Relaxed structures: TiTaRu2

Shear strain was applied to TiTaRu2 between [100] and [001]. The strain is the decrease of the right angle between them, in hundredths of a radian. Only the atoms relaxed in the strained cells.

TiTaRu2 (P4/mmm), +1.5% shear strain between [100] and [001], relaxed in PBEsol:
{"group": "P2/m", "cell": {"a": 3.068, "b": 3.068, "c": 6.281, "beta": 90.86}, "sites": [["Ru", "2m", 0.0001, 0, 0.7402], ["Ta", "1e", 0.5, 0.5, 0], ["Ti", "1h", 0.5, 0.5, 0.5]]}

TiTaRu2 (P4/mmm), +3% shear strain between [100] and [001], relaxed in PBEsol:
{"group": "P2/m", "cell": {"a": 3.068, "b": 3.068, "c": 6.282, "beta": 91.72}, "sites": [["Ru", "2m", 0.0001, 0, 0.7402], ["Ta", "1e", 0.5, 0.5, 0], ["Ti", "1h", 0.5, 0.5, 0.5]]}

TiTaRu2 (P4/mmm), +4.5% shear strain between [100] and [001], relaxed in PBEsol:
{"group": "P2/m", "cell": {"a": 3.068, "b": 3.068, "c": 6.283, "beta": 92.58}, "sites": [["Ru", "2m", 0.0001, 0, 0.7401], ["Ta", "1e", 0.5, 0.5, 0], ["Ti", "1h", 0.5, 0.5, 0.5]]}
